Relaxed structures: PbTiO3

One point defect at a time was put into PbTiO3: O vacancy (1-fold site); Ti interstitial. The perfect cell has 30 atoms. Its lattice was held, and the atoms relaxed.

A neutral O vacancy (1-fold site) in PbTiO3 (P4mm), 30-atom cell, relaxed in PBE (VASP):
29
Lattice="-4.761 -5.4331 0 -4.761 5.4331 0 0 2.7165 -8.1496" pbc="T T T"
Pb -4.076 2.794 -8.145
O -7.228 1.358 -6.79
O -2.377 1.355 -6.797
O -7.133 4.077 -6.796
O -2.468 4.074 -6.792
O -4.916 2.678 -5.451
Pb -4.069 5.431 -5.476
O -4.927 -2.683 -5.409
Pb -4.005 0.003 -5.429
Ti -6.666 2.711 -5.436
Ti -1.918 2.722 -5.414
O -2.407 -1.358 -4.075
O -7.194 1.357 -4.077
O -2.433 1.359 -4.072
O -2.459 4.075 -4.075
Pb -4.005 -2.719 -2.721
Ti -6.679 -0.005 -2.735
O -4.927 -0.033 -2.741
Ti -1.905 0.006 -2.714
Pb -4.069 2.719 -2.673
O -4.916 5.471 -2.699
O -7.229 -1.357 -1.358
O -2.372 -1.361 -1.354
O -7.138 1.361 -1.352
O -2.467 1.359 -1.36
Ti -6.687 -2.717 0
O -4.949 -2.717 0
Pb -8.837 -0.078 -0.004
Ti -6.772 2.717 0

A neutral Ti interstitial in PbTiO3 (P4mm), 30-atom cell, relaxed in PBE (VASP):
31
Lattice="-4.761 -5.4331 0 -4.761 5.4331 0 0 2.7165 -8.1496" pbc="T T T"
Ti -6.596 5.483 -8.148
O -4.829 5.59 -8.145
O -2.503 1.358 -6.76
O -2.538 4.097 -6.752
O -6.891 1.327 -6.748
O -6.884 4.1 -6.745
O -4.955 -2.684 -5.469
Pb -4.04 0.007 -5.432
Ti -6.569 2.708 -5.353
Ti -1.961 2.724 -5.401
Pb -4.048 5.413 -5.39
O -4.811 2.69 -5.212
O -2.464 -1.364 -4.071
O -7.268 1.358 -4.075
O -2.411 1.358 -4.075
O -2.464 4.081 -4.079
O -4.811 0.026 -2.938
Pb -4.048 -2.696 -2.759
Ti -6.569 0.009 -2.796
Ti -1.961 -0.008 -2.749
Pb -4.04 2.71 -2.718
O -4.955 5.401 -2.681
O -6.884 -1.384 -1.405
O -2.538 -1.381 -1.397
O -6.891 1.389 -1.402
O -2.503 1.359 -1.389
O -4.829 -2.874 -0.005
Ti -6.596 -2.766 -0.002
Ti -6.908 0 0
Pb -3.894 0 0
Pb -0.172 0 0
